Relaxed structures from a DFT study of Ag on Sn's site in SnO (P4/nmm)

They can include metastable forms and reference structures, such as a clean host or a free molecule. Learned potentials proposed many of the starting structures, and made any amorphous part.

A periodic cell (1 Ag, 24 O and 23 Sn atoms, charge +1), relaxed in r2SCAN+rVV10:
48
Lattice="7.5891 -3.7946 4.7668 3.7946 7.5891 -4.7668 -3.7946 7.5891 4.7668" pbc="T T T"
Ag 4.439 8.196 -3.026
Sn 3.004 2.99 -1.372
Sn 6.547 6.751 -1.155
Sn 2.931 10.347 -1.154
Sn 2.892 6.759 -1.08
O 4.771 2.841 -0.094
O 2.875 4.788 -0.115
O 6.63 4.799 -0.086
O 0.975 10.441 -0.098
O 2.507 1.296 0.018
O 1.426 2.42 0.018
O 10.324 4.765 0.009
O 0.948 14.123 -0.046
O 8.517 2.839 0.073
O 0.974 6.668 0.055
O 4.728 6.665 0.108
O 6.616 8.549 0.139
O 2.849 8.557 0.127
O 4.736 10.422 0.132
Sn 4.784 4.742 1.116
Sn 8.503 4.787 1.117
Sn 0.988 12.312 1.062
Sn 4.745 1.055 1.172
Sn 1.087 4.77 1.169
Sn 0.91 8.597 1.16
Sn 4.753 8.565 1.314
Sn 6.629 -1.085 3.596
Sn 6.715 2.806 3.593
Sn -1.094 6.654 3.559
Sn 2.802 6.713 3.618
Sn 6.626 6.666 3.563
Sn 2.918 10.425 3.6
Sn 2.776 2.783 3.658
Sn 6.651 10.48 3.677
O 4.699 -0.863 4.63
O -0.878 4.715 4.608
O 4.798 2.758 4.704
O 6.645 4.75 4.684
O 2.748 4.788 4.715
O 4.72 6.638 4.718
O 0.715 6.882 4.747
O 6.916 0.725 4.756
O 2.852 8.526 4.841
O 6.624 8.514 4.779
Sn 4.739 4.738 5.837
Sn 4.791 0.912 5.89
Sn 0.889 4.804 5.881
Sn 4.762 8.519 5.942

A periodic cell (1 Ag, 24 O and 23 Sn atoms, charge -3), relaxed in r2SCAN+rVV10:
48
Lattice="7.5891 -3.7946 4.7668 3.7946 7.5891 -4.7668 -3.7946 7.5891 4.7668" pbc="T T T"
Sn 6.61 6.717 -1.27
Sn 2.939 10.384 -1.259
Sn 2.928 6.692 -1.242
Sn 2.811 2.844 -1.14
O 0.967 2.971 -0.094
O 10.352 4.706 -0.068
O 0.975 14.082 -0.113
O 4.766 2.905 0.033
O 6.679 4.745 -0.004
O 2.903 4.789 0.043
O 4.785 6.648 -0.019
O 0.926 6.666 -0.019
O 2.848 8.538 -0.008
O 0.946 10.45 -0.028
Sn 4.671 0.95 1.113
Sn 0.972 4.734 1.102
Sn 8.581 4.767 1.107
Sn 4.786 8.544 1.13
Sn 0.952 8.557 1.121
Sn 1.011 12.354 1.118
Sn 4.775 4.771 1.163
Ag 0.958 0.952 1.71
Sn 2.778 2.749 3.479
Sn 6.696 -1.022 3.634
Sn 6.632 2.841 3.603
Sn 2.817 6.616 3.626
Sn -0.975 6.654 3.612
Sn 6.639 6.685 3.622
Sn 2.846 10.45 3.641
Sn 6.694 10.452 3.646
O -0.799 8.544 4.597
O 2.893 0.953 4.748
O 6.631 0.965 4.743
O 6.627 4.777 4.734
O 4.778 -0.92 4.781
O 0.987 2.839 4.752
O 4.776 2.85 4.772
O -0.877 4.708 4.779
O 2.861 4.75 4.761
O 0.961 6.594 4.799
O 4.72 6.654 4.759
O 2.793 8.527 4.761
O 6.611 8.525 4.837
O 4.716 10.387 4.792
Sn 4.783 0.94 5.92
Sn 0.96 4.73 5.94
Sn 4.719 4.718 5.892
Sn 4.726 8.539 5.952

A periodic cell (1 Ag, 24 O and 23 Sn atoms, charge -2, atomic moments summing to 0.6 μB), relaxed in r2SCAN+rVV10:
48
Lattice="7.5891 -3.7946 4.7668 3.7946 7.5891 -4.7668 -3.7946 7.5891 4.7668" pbc="T T T"
Sn 2.92 6.694 -1.201
Sn 6.624 6.707 -1.217
Sn 2.919 10.394 -1.207
Sn 2.819 2.824 -1.137
O 0.981 2.954 -0.052
O 0.957 10.438 -0.052
O 0.97 14.104 -0.065
O 8.507 2.818 0.028
O 4.771 2.893 0.014
O 10.364 4.727 -0.028
O 2.911 4.796 0
O 6.67 4.771 -0.047
O 0.959 6.663 -0.047
O 4.78 6.664 0.01
O 2.861 8.542 0.021
O 4.774 10.414 0.016
Sn 4.703 0.951 1.122
Sn 0.979 4.747 1.105
Sn 4.78 4.766 1.144
Sn 8.564 4.77 1.115
Sn 0.946 8.547 1.125
Sn 0.99 12.335 1.121
Sn 4.772 8.544 1.185
Ag 0.976 0.964 1.602
Sn 2.798 2.768 3.537
Sn 6.714 -1.01 3.638
Sn 6.647 2.836 3.576
Sn 2.82 6.63 3.599
Sn -0.98 6.668 3.623
Sn 6.63 6.671 3.61
Sn 2.851 10.439 3.612
Sn 6.689 10.462 3.666
O 4.752 -0.906 4.746
O 6.645 0.971 4.746
O 4.741 2.838 4.716
O 2.85 4.713 4.708
O 6.629 4.755 4.73
O -0.829 8.541 4.665
O 2.815 8.529 4.749
O 2.87 0.954 4.788
O -0.881 4.698 4.759
O 0.966 6.604 4.785
O 4.711 6.635 4.758
O 6.607 8.517 4.82
Sn 4.779 0.953 5.907
Sn 0.971 4.731 5.921
Sn 4.721 4.714 5.875
Sn 4.716 8.531 5.936

A periodic cell (1 Ag, 24 O and 23 Sn atoms, charge -1), relaxed in r2SCAN+rVV10:
48
Lattice="7.5891 -3.7946 4.7668 3.7946 7.5891 -4.7668 -3.7946 7.5891 4.7668" pbc="T T T"
Sn 2.812 2.805 -1.113
Sn 2.912 6.696 -1.145
Sn 6.628 6.718 -1.128
Sn 2.894 10.419 -1.134
O 4.789 2.891 0.011
O 0.976 2.978 -0.028
O 2.911 4.808 -0.024
O 6.653 4.814 -0.03
O 10.343 4.768 -0.001
O 0.986 6.663 -0.05
O 0.963 10.455 -0.029
O 0.96 14.126 -0.007
O 8.508 2.86 0.075
O 4.762 6.686 0.062
O 2.854 8.559 0.052
O 6.638 8.567 0.093
O 4.752 10.418 0.075
Sn 0.974 4.767 1.122
Sn 4.764 4.756 1.145
Sn 4.744 0.968 1.15
Sn 8.561 4.795 1.153
Sn 0.934 8.549 1.155
Sn 4.746 8.56 1.248
Sn 0.968 12.355 1.157
Ag 0.98 1.013 1.536
Sn 2.78 2.782 3.618
Sn 6.646 2.849 3.573
Sn 2.819 6.645 3.613
Sn 6.626 6.674 3.631
Sn 2.873 10.457 3.636
Sn 6.715 -0.991 3.652
Sn -1.005 6.72 3.661
Sn 6.691 10.504 3.701
O 4.705 2.847 4.698
O 2.814 4.695 4.708
O -0.829 8.558 4.75
O 4.725 -0.871 4.757
O 6.645 1.008 4.766
O -0.888 4.711 4.761
O 6.63 4.746 4.757
O 0.978 6.64 4.8
O 4.702 6.618 4.782
O 2.854 8.545 4.763
O 6.6 8.517 4.824
Sn 4.784 0.982 5.919
Sn 4.717 4.727 5.889
Sn 0.954 4.764 5.932
Sn 4.727 8.545 5.946

A periodic cell (1 Ag, 50 O and 49 Sn atoms, charge -1), relaxed in r2SCAN+rVV10:
100
Lattice="0 -11.3837 4.7668 -7.5891 3.7946 9.5336 -11.3837 3.7946 -4.7668" pbc="T T T"
Sn -12.323 -0.968 -1.17
Sn -8.519 -0.969 -1.168
Sn -12.277 2.883 -1.163
Sn -8.568 2.893 -1.159
O -14.206 2.851 -0.057
O -10.424 -4.643 -0.029
O -12.352 -2.822 0.025
O -8.5 -2.826 0.016
O -4.746 -2.842 0.018
O -10.421 -0.959 -0.025
O -2.859 -0.967 0.04
O -6.625 -0.929 0.001
O -12.302 0.972 -0.038
O -8.539 0.975 -0.046
O -4.729 0.968 -0.006
O -10.421 2.856 0.045
Sn -10.422 -2.866 1.137
Sn -10.421 0.93 1.135
Sn -14.213 0.965 1.119
Sn -6.638 0.971 1.119
Sn -14.246 4.731 1.148
Sn -6.658 -6.648 1.155
Sn -2.846 -2.851 1.164
Sn -6.641 -2.837 1.162
Sn -2.822 0.961 1.155
Ag -10.419 -6.633 1.488
Sn -4.709 -8.527 3.597
Sn -12.289 -4.807 3.608
Sn -8.588 -4.798 3.601
Sn -4.742 -4.732 3.581
Sn -12.327 -0.953 3.586
Sn -8.545 -0.955 3.581
Sn -4.75 -0.952 3.585
Sn -12.32 2.84 3.621
Sn -8.537 2.85 3.623
Sn -16.119 2.858 3.622
Sn -0.894 -8.589 3.669
O -6.649 -8.512 4.723
O -4.737 -6.611 4.747
O -14.206 -4.773 4.725
O -6.668 -4.75 4.716
O -2.842 -4.718 4.748
O -12.314 -2.882 4.714
O -8.565 -2.881 4.717
O -10.434 -0.955 4.743
O -6.661 -0.965 4.745
O -18.019 6.533 4.746
O -1.039 -10.429 4.761
O -2.858 -8.501 4.792
O -12.321 -6.654 4.825
O -8.538 -6.641 4.824
O -10.437 -4.769 4.812
O -4.75 -2.84 4.764
O -14.212 -0.96 4.756
O -12.319 0.941 4.759
O -8.536 0.944 4.752
O -4.756 0.933 4.752
O -16.117 0.951 4.776
O -14.207 2.832 4.762
O -10.424 2.841 4.776
O -6.639 2.845 4.763
O -16.093 4.713 4.798
O -12.318 4.724 4.777
Sn -6.619 -6.631 5.906
Sn -2.842 -6.621 5.913
Sn -14.21 -2.868 5.9
Sn -6.663 -2.857 5.885
Sn -10.44 -2.844 5.905
Sn -14.215 0.938 5.925
Sn -10.426 0.94 5.919
Sn -6.649 0.939 5.918
Sn -14.219 4.729 5.933
Sn -18.022 4.757 5.918
Sn -10.43 -6.65 5.99
Sn -4.743 -8.546 8.361
Sn -12.35 -4.757 8.393
Sn -16.173 -4.702 8.434
Sn -8.541 -4.739 8.396
Sn -4.738 -4.735 8.384
Sn -16.164 -1.006 8.431
Sn -12.36 -0.943 8.395
Sn -8.549 -0.933 8.39
Sn -12.302 2.847 8.398
Sn -8.487 2.9 8.443
O -8.534 -6.637 9.548
O -4.731 -6.649 9.526
O -10.442 -4.743 9.54
O -6.635 -4.742 9.534
O -16.021 -2.856 9.515
O -12.35 -2.855 9.524
O -8.544 -2.843 9.541
O -10.459 -0.955 9.533
O -6.64 -0.944 9.521
O -14.206 -4.783 9.562
O -14.212 -0.925 9.572
O -8.566 0.924 9.563
Sn -10.429 -6.641 10.711
Sn -6.627 -6.643 10.696
Sn -10.45 -2.846 10.689
Sn -6.64 -2.836 10.695

A periodic cell (1 Ag, 24 O and 23 Sn atoms, charge -1), relaxed in HSE06:
48
Lattice="7.5891 -3.7946 4.7668 3.7946 7.5891 -4.7668 -3.7946 7.5891 4.7668" pbc="T T T"
Sn 2.815 2.793 -1.118
Sn 2.9 6.688 -1.133
Sn 6.622 6.713 -1.129
Sn 2.878 10.407 -1.131
O 0.979 2.97 -0.051
O 6.642 4.802 -0.066
O 0.981 6.653 -0.06
O 8.485 2.835 0.043
O 4.782 2.88 0.004
O 10.319 4.749 -0.015
O 2.911 4.801 -0.041
O 2.851 8.547 0.048
O 0.949 10.433 -0.049
O 4.742 10.41 0.049
O 0.948 14.101 -0.045
O 4.759 6.681 0.05
O 6.629 8.559 0.077
Sn 4.74 0.946 1.118
Sn 0.977 4.748 1.09
Sn 4.761 4.748 1.113
Sn 8.531 4.774 1.113
Sn 0.928 8.535 1.125
Sn 0.957 12.333 1.115
Sn 4.744 8.552 1.223
Ag 0.982 0.963 1.473
Sn 2.788 2.777 3.62
Sn 6.646 2.828 3.583
Sn 2.814 6.626 3.608
Sn 6.612 6.653 3.627
Sn 2.849 10.437 3.62
Sn 6.707 -0.999 3.66
Sn -0.998 6.687 3.654
Sn 6.669 10.481 3.693
O 4.708 -0.881 4.744
O 4.709 2.825 4.69
O -0.904 4.69 4.747
O 2.823 4.677 4.696
O 6.623 4.732 4.744
O -0.818 8.537 4.715
O 2.833 8.522 4.737
O 6.643 0.984 4.763
O 0.974 6.604 4.777
O 4.698 6.607 4.769
O 6.589 8.507 4.804
Sn 4.773 0.967 5.897
Sn 0.951 4.743 5.899
Sn 4.716 4.708 5.86
Sn 4.708 8.528 5.91

A periodic cell (1 Ag, 24 O and 23 Sn atoms, net moment 1 μB), relaxed in HSE06:
48
Lattice="7.5891 -3.7946 4.7668 3.7946 7.5891 -4.7668 -3.7946 7.5891 4.7668" pbc="T T T"
Sn 2.813 2.804 -1.101
Sn 2.892 6.673 -1.142
Sn 6.659 6.703 -1.134
Sn 2.871 10.408 -1.138
O 0.958 2.984 -0.058
O 6.666 4.787 -0.064
O 0.965 6.657 -0.06
O 8.48 2.81 0.028
O 4.782 2.892 0.014
O 10.3 4.742 -0.037
O 2.91 4.799 -0.023
O 4.771 6.673 0.018
O 2.849 8.532 0.03
O 0.954 10.423 -0.042
O 4.738 10.4 0.033
O 0.949 14.1 -0.039
O 6.647 8.564 0.06
Sn 4.745 0.956 1.127
Sn 0.964 4.755 1.092
Sn 4.776 4.759 1.114
Sn 8.537 4.751 1.117
Sn 0.937 8.535 1.111
Sn 0.96 12.331 1.117
Sn 4.748 8.542 1.194
Ag 0.949 0.969 1.432
Sn 2.809 2.8 3.628
Sn 6.631 2.834 3.598
Sn 2.794 6.619 3.627
Sn 6.619 6.651 3.623
Sn 2.843 10.433 3.629
Sn 6.682 -0.988 3.662
Sn -0.993 6.689 3.682
Sn 6.673 10.472 3.68
O 4.718 2.853 4.719
O -0.903 4.69 4.742
O 2.82 4.694 4.723
O 6.639 4.736 4.747
O 2.818 8.514 4.74
O -0.808 8.55 4.735
O 4.721 -0.884 4.784
O 6.631 1 4.768
O 0.958 6.606 4.806
O 4.693 6.616 4.751
O 6.6 8.495 4.802
Sn 4.77 0.977 5.917
Sn 0.943 4.728 5.91
Sn 4.727 4.73 5.867
Sn 4.712 8.524 5.898

A periodic cell (1 Ag, 24 O and 23 Sn atoms, charge +1), relaxed in HSE06:
48
Lattice="7.5891 -3.7946 4.7668 3.7946 7.5891 -4.7668 -3.7946 7.5891 4.7668" pbc="T T T"
Ag 4.344 8.225 -3.03
Sn 2.949 3.011 -1.244
Sn 6.479 6.773 -1.141
Sn 2.883 10.402 -1.125
Sn 2.832 6.78 -1.039
O 4.753 2.921 -0.079
O 2.747 4.796 -0.059
O 6.598 4.878 -0.07
O 0.909 10.495 -0.099
O 0.928 14.111 -0.131
O 8.479 2.928 0.035
O 0.937 6.738 0.089
O 4.636 6.669 0.116
O 2.791 8.615 0.125
O 4.729 10.447 0.076
O 6.565 8.547 0.159
O 2.021 1.835 0.263
Sn 4.84 0.973 1.104
Sn 4.745 4.759 1.137
Sn 8.496 4.825 1.084
Sn 0.915 12.362 1.056
Sn 0.98 4.936 1.222
Sn 0.861 8.679 1.156
Sn 4.703 8.61 1.289
Sn 6.505 -0.999 3.537
Sn 2.798 2.775 3.644
Sn 6.675 2.842 3.601
Sn -1.02 6.571 3.586
Sn 2.84 6.653 3.612
Sn 6.564 6.698 3.588
Sn 2.876 10.512 3.571
Sn 6.638 10.532 3.636
O 4.665 -0.796 4.561
O 6.513 -2.749 4.712
O 6.922 0.749 4.735
O 4.826 2.705 4.714
O -0.905 4.717 4.725
O 2.855 4.679 4.705
O 6.6 4.782 4.691
O 0.974 6.66 4.733
O -0.769 8.436 4.711
O 2.852 8.587 4.689
O 4.68 6.647 4.782
O 6.552 8.563 4.755
Sn 4.742 0.914 5.888
Sn 4.734 4.728 5.852
Sn 0.958 4.78 5.875
Sn 4.717 8.587 5.888

A periodic cell (1 Ag, 24 O and 23 Sn atoms, charge -3), relaxed in HSE06:
48
Lattice="7.5891 -3.7946 4.7668 3.7946 7.5891 -4.7668 -3.7946 7.5891 4.7668" pbc="T T T"
Sn 2.927 6.688 -1.209
Sn 6.616 6.717 -1.245
Sn 2.94 10.39 -1.232
Sn 2.821 2.85 -1.145
O 0.965 2.993 -0.133
O 10.322 4.704 -0.111
O 0.969 14.058 -0.144
O 4.775 2.907 0.035
O 6.688 4.735 0.002
O 4.79 6.646 -0.016
O 0.919 6.661 -0.006
O 2.844 8.538 -0.004
O 0.941 10.448 -0.023
O 2.906 4.784 0.056
Sn 4.671 0.953 1.092
Sn 0.969 4.728 1.084
Sn 8.582 4.763 1.092
Sn 4.784 8.543 1.119
Sn 0.946 8.553 1.11
Sn 1.005 12.349 1.098
Sn 4.781 4.763 1.155
Ag 0.969 0.952 1.71
Sn 2.781 2.746 3.496
Sn 6.684 -1.011 3.633
Sn 6.63 2.84 3.628
Sn -0.971 6.649 3.612
Sn 2.818 6.623 3.644
Sn 6.641 6.686 3.636
Sn 6.682 10.442 3.642
Sn 2.849 10.447 3.659
O -0.785 8.546 4.569
O 6.629 4.783 4.732
O 4.785 -0.915 4.8
O 2.896 0.955 4.753
O 6.623 0.971 4.751
O 0.99 2.838 4.755
O 4.785 2.858 4.788
O -0.874 4.712 4.792
O 2.865 4.765 4.767
O 0.963 6.597 4.802
O 4.722 6.655 4.754
O 2.79 8.526 4.767
O 6.601 8.52 4.836
O 4.712 10.377 4.798
Sn 4.786 0.943 5.915
Sn 0.968 4.737 5.928
Sn 4.72 4.726 5.873
Sn 4.722 8.534 5.937

A periodic cell (1 Ag, 24 O and 23 Sn atoms, charge -2, net moment 1 μB), relaxed in HSE06:
48
Lattice="7.5891 -3.7946 4.7668 3.7946 7.5891 -4.7668 -3.7946 7.5891 4.7668" pbc="T T T"
Sn 2.913 6.681 -1.18
Sn 6.64 6.701 -1.188
Sn 2.911 10.405 -1.186
Sn 2.818 2.815 -1.132
O 0.976 2.979 -0.085
O 10.326 4.728 -0.067
O 0.965 14.078 -0.092
O 8.505 2.814 0.033
O 4.782 2.895 0.013
O 2.911 4.794 0.004
O 6.673 4.77 -0.036
O 0.959 6.661 -0.041
O 4.782 6.662 0.004
O 2.856 8.542 0.011
O 0.954 10.438 -0.044
Sn 4.712 0.949 1.105
Sn 0.977 4.739 1.089
Sn 4.775 4.758 1.129
Sn 8.568 4.767 1.105
Sn 0.947 8.545 1.113
Sn 0.985 12.34 1.107
Sn 4.772 8.546 1.16
Ag 0.973 0.961 1.592
Sn 6.706 -1.006 3.641
Sn 2.81 2.783 3.564
Sn 6.645 2.834 3.599
Sn 2.821 6.625 3.622
Sn -0.983 6.672 3.632
Sn 6.632 6.669 3.626
Sn 2.856 10.441 3.634
Sn 6.687 10.464 3.662
O 4.746 2.844 4.73
O 2.85 4.718 4.728
O 6.63 4.757 4.735
O -0.801 8.54 4.653
O 2.819 8.525 4.747
O 4.751 -0.901 4.764
O 2.872 0.961 4.784
O 6.638 0.98 4.754
O 0.979 2.828 4.776
O -0.884 4.697 4.766
O 0.975 6.598 4.787
O 4.713 6.63 4.759
O 6.602 8.511 4.813
Sn 4.781 0.954 5.901
Sn 0.962 4.736 5.911
Sn 4.725 4.719 5.867
Sn 4.723 8.532 5.919

A periodic cell (1 Ag, 24 O and 23 Sn atoms, charge -1), relaxed in DD-RSH-CAM:
48
Lattice="7.5891 -3.7946 4.7668 3.7946 7.5891 -4.7668 -3.7946 7.5891 4.7668" pbc="T T T"
Sn 2.818 2.795 -1.097
Sn 2.897 6.681 -1.111
Sn 6.63 6.708 -1.106
Sn 2.874 10.412 -1.112
O 0.978 2.987 -0.064
O 6.645 4.802 -0.062
O 0.981 6.654 -0.058
O 0.946 14.082 -0.056
O 8.483 2.832 0.043
O 4.788 2.884 0.007
O 10.3 4.747 -0.029
O 2.914 4.806 -0.032
O 4.762 6.682 0.046
O 2.851 8.547 0.045
O 0.949 10.434 -0.047
O 4.743 10.41 0.043
O 2.89 12.274 -0.012
O 6.629 8.561 0.07
Sn 4.743 0.945 1.096
Sn 0.973 4.75 1.072
Sn 4.764 4.751 1.095
Sn 8.532 4.77 1.098
Sn 0.93 8.535 1.111
Sn 0.952 12.331 1.104
Sn 4.746 8.553 1.2
Ag 0.979 0.962 1.451
Sn 2.795 2.786 3.643
Sn 6.642 2.828 3.603
Sn 2.813 6.625 3.63
Sn 6.611 6.653 3.642
Sn 2.85 10.437 3.637
Sn 6.704 -0.998 3.676
Sn -0.998 6.684 3.671
Sn 6.668 10.48 3.705
O 4.707 2.83 4.697
O 2.824 4.676 4.702
O 6.624 4.734 4.746
O -0.801 8.536 4.704
O 2.834 8.522 4.737
O 4.704 -0.88 4.752
O 6.637 0.987 4.765
O 0.977 6.597 4.779
O 4.698 6.606 4.768
O 6.586 8.503 4.803
Sn 4.718 4.713 5.846
Sn 4.769 0.969 5.879
Sn 0.952 4.74 5.884
Sn 4.708 8.527 5.891

A periodic cell (1 Ag, 24 O and 23 Sn atoms, net moment 1 μB), relaxed in DD-RSH-CAM:
48
Lattice="7.5891 -3.7946 4.7668 3.7946 7.5891 -4.7668 -3.7946 7.5891 4.7668" pbc="T T T"
Sn 2.815 2.805 -1.086
Sn 2.89 6.669 -1.121
Sn 6.663 6.701 -1.115
Sn 2.869 10.413 -1.117
O 0.958 3 -0.068
O 6.667 4.79 -0.061
O 0.965 6.656 -0.057
O 0.948 14.084 -0.051
O 8.477 2.808 0.028
O 4.785 2.894 0.017
O 10.283 4.741 -0.048
O 2.911 4.802 -0.017
O 4.773 6.673 0.018
O 2.848 8.533 0.028
O 0.955 10.424 -0.039
O 4.74 10.402 0.03
O 6.649 8.566 0.055
Sn 4.749 0.955 1.108
Sn 8.535 4.749 1.101
Sn 0.96 4.757 1.076
Sn 4.777 4.76 1.099
Sn 0.937 8.535 1.093
Sn 0.957 12.33 1.103
Sn 4.751 8.544 1.173
Ag 0.949 0.968 1.411
Sn 2.813 2.804 3.646
Sn 6.629 2.833 3.618
Sn 2.794 6.616 3.646
Sn 6.618 6.651 3.642
Sn 6.68 -0.988 3.677
Sn -0.992 6.685 3.696
Sn 2.843 10.434 3.65
Sn 6.671 10.471 3.691
O 4.716 2.855 4.722
O -0.901 4.686 4.75
O 2.82 4.692 4.728
O 6.64 4.736 4.748
O -0.792 8.549 4.723
O 2.817 8.512 4.739
O 4.717 -0.881 4.789
O 6.626 1.002 4.77
O 0.96 6.602 4.806
O 4.692 6.614 4.751
O 6.597 8.493 4.802
Sn 4.768 0.979 5.904
Sn 0.945 4.727 5.897
Sn 4.729 4.731 5.853
Sn 4.711 8.524 5.88

A periodic cell (1 Ag, 24 O and 23 Sn atoms, charge +1), relaxed in DD-RSH-CAM:
48
Lattice="7.5891 -3.7946 4.7668 3.7946 7.5891 -4.7668 -3.7946 7.5891 4.7668" pbc="T T T"
Ag 4.373 8.273 -3.06
Sn 2.984 3.031 -1.237
Sn 6.487 6.766 -1.122
Sn 2.881 10.411 -1.107
Sn 2.833 6.78 -1.038
O 4.765 2.923 -0.073
O 2.752 4.8 -0.064
O 10.272 4.832 -0.055
O 6.602 4.88 -0.063
O 0.917 10.497 -0.092
O 0.926 14.095 -0.136
O 8.465 2.912 0.043
O 0.947 6.741 0.078
O 4.638 6.672 0.104
O 2.796 8.614 0.11
O 6.556 8.554 0.148
O 4.724 10.446 0.074
O 2.075 1.83 0.222
Sn 0.914 12.365 1.038
Sn 4.851 0.964 1.089
Sn 4.748 4.767 1.122
Sn 8.485 4.802 1.085
Sn 0.868 8.674 1.135
Sn 0.968 4.954 1.208
Sn 4.699 8.609 1.27
Sn 6.482 -0.992 3.564
Sn 6.664 2.839 3.622
Sn -1.026 6.57 3.606
Sn 2.835 6.642 3.619
Sn 6.567 6.694 3.609
Sn 2.877 10.506 3.592
Sn 2.79 2.778 3.653
Sn 6.639 10.531 3.664
O 4.656 -0.791 4.586
O 6.9 0.781 4.734
O 4.808 2.72 4.713
O -0.899 4.719 4.731
O 2.854 4.671 4.706
O 6.601 4.785 4.702
O 0.987 6.646 4.737
O -0.745 8.409 4.735
O 2.846 8.572 4.678
O 4.673 6.64 4.776
O 6.545 8.553 4.765
Sn 4.734 4.73 5.843
Sn 4.722 0.931 5.875
Sn 0.962 4.774 5.861
Sn 4.707 8.579 5.871

A periodic cell (1 Ag, 24 O and 23 Sn atoms, charge -3), relaxed in DD-RSH-CAM:
48
Lattice="7.5891 -3.7946 4.7668 3.7946 7.5891 -4.7668 -3.7946 7.5891 4.7668" pbc="T T T"
Sn 2.921 6.68 -1.187
Sn 6.628 6.709 -1.222
Sn 2.932 10.4 -1.21
Sn 2.82 2.844 -1.123
O 0.965 14.039 -0.153
O 0.963 3.011 -0.143
O 10.301 4.701 -0.124
O 4.78 2.908 0.037
O 6.689 4.734 0.003
O 4.792 6.648 -0.021
O 0.917 6.662 -0.005
O 2.844 8.539 -0.008
O 0.937 10.45 -0.022
O 2.908 4.786 0.056
Sn 4.679 0.951 1.076
Sn 0.967 4.731 1.067
Sn 4.781 4.762 1.134
Sn 8.581 4.762 1.076
Sn 4.786 8.545 1.103
Sn 0.945 8.554 1.093
Sn 1.002 12.347 1.085
Ag 0.965 0.952 1.679
Sn 2.792 2.754 3.519
Sn 6.628 2.84 3.646
Sn -0.974 6.653 3.634
Sn 6.684 -1.013 3.65
Sn 2.82 6.623 3.661
Sn 6.636 6.684 3.653
Sn 2.851 10.444 3.679
Sn 6.681 10.441 3.656
O -0.769 8.546 4.569
O 2.896 0.957 4.748
O 0.993 2.839 4.749
O 6.627 4.783 4.735
O 4.784 -0.913 4.803
O 6.619 0.974 4.754
O 4.787 2.861 4.792
O -0.875 4.711 4.795
O 2.868 4.767 4.769
O 0.968 6.593 4.801
O 4.721 6.654 4.756
O 2.791 8.523 4.768
O 6.599 8.516 4.834
O 4.71 10.373 4.8
Sn 4.786 0.944 5.9
Sn 0.968 4.739 5.911
Sn 4.721 4.728 5.863
Sn 4.725 8.534 5.919

A periodic cell (1 Ag, 24 O and 23 Sn atoms, charge -2, net moment 1 μB), relaxed in DD-RSH-CAM:
48
Lattice="7.5891 -3.7946 4.7668 3.7946 7.5891 -4.7668 -3.7946 7.5891 4.7668" pbc="T T T"
Sn 2.909 6.674 -1.158
Sn 6.649 6.696 -1.167
Sn 2.906 10.413 -1.164
Sn 2.82 2.814 -1.115
O 0.975 2.997 -0.097
O 10.308 4.727 -0.08
O 0.963 14.061 -0.102
O 8.502 2.812 0.034
O 4.786 2.897 0.016
O 2.913 4.797 0.009
O 6.675 4.77 -0.034
O 0.959 6.661 -0.04
O 4.785 6.663 0.001
O 2.857 8.542 0.008
O 0.953 10.438 -0.042
Sn 4.718 0.948 1.088
Sn 0.973 4.742 1.073
Sn 4.777 4.759 1.113
Sn 8.567 4.765 1.091
Sn 0.948 8.544 1.096
Sn 4.774 8.548 1.142
Sn 0.981 12.337 1.093
Ag 0.971 0.962 1.562
Sn 2.818 2.791 3.585
Sn 6.643 2.834 3.618
Sn 2.821 6.624 3.64
Sn -0.982 6.671 3.648
Sn 6.629 6.668 3.644
Sn 6.703 -1.005 3.654
Sn 2.857 10.44 3.653
Sn 6.685 10.462 3.674
O -0.785 8.54 4.646
O 4.745 2.847 4.735
O 2.853 4.718 4.731
O 6.63 4.757 4.738
O 2.819 8.524 4.747
O 4.748 -0.899 4.77
O 2.873 0.963 4.779
O 6.632 0.982 4.756
O 0.982 2.828 4.772
O -0.883 4.695 4.772
O 0.978 6.594 4.788
O 4.712 6.628 4.76
O 6.598 8.508 4.812
Sn 4.779 0.956 5.887
Sn 0.964 4.735 5.896
Sn 4.727 4.722 5.856
Sn 4.723 8.531 5.9

A periodic cell (24 O and 24 Sn atoms), relaxed in HSE06:
48
Lattice="7.5891 -3.7946 4.7668 3.7946 7.5891 -4.7668 -3.7946 7.5891 4.7668" pbc="T T T"
Sn 2.857 2.836 -1.127
Sn 2.837 6.645 -1.124
Sn 6.636 6.647 -1.12
Sn 2.842 10.444 -1.125
O 2.867 0.934 0.019
O 0.968 2.823 0.019
O 4.75 2.85 0.018
O 8.528 2.865 0.021
O 2.838 4.738 0.002
O 10.433 4.745 0.018
O 6.631 4.764 0.019
O 0.952 6.647 0.027
O 4.725 6.649 0.013
O 6.635 8.539 0.024
O 2.836 8.555 0.005
O 0.94 10.454 0.011
O 2.852 12.341 0.024
O 0.947 14.228 0.002
Sn 4.735 4.747 1.148
Sn 8.539 4.76 1.149
Sn 0.952 8.545 1.149
Sn 4.737 8.548 1.15
Sn 0.955 0.938 1.152
Sn 4.758 0.951 1.154
Sn 0.957 4.736 1.155
Sn 0.95 12.341 1.151
Sn 6.654 -0.951 3.648
Sn 2.854 2.842 3.64
Sn 6.65 2.845 3.644
Sn -0.944 6.635 3.643
Sn 2.85 6.639 3.642
Sn 6.637 6.652 3.645
Sn 2.846 10.444 3.642
Sn 6.635 10.441 3.643
O 4.753 -0.936 4.775
O 6.665 0.947 4.778
O 4.761 2.834 4.776
O 0.95 2.852 4.773
O 2.864 4.726 4.776
O 6.64 4.754 4.776
O 0.97 6.633 4.784
O 4.737 6.64 4.79
O 2.849 8.547 4.766
O 6.623 8.552 4.786
Sn 4.759 0.952 5.916
Sn 0.959 4.742 5.92
Sn 4.75 4.74 5.922
Sn 4.737 8.548 5.92
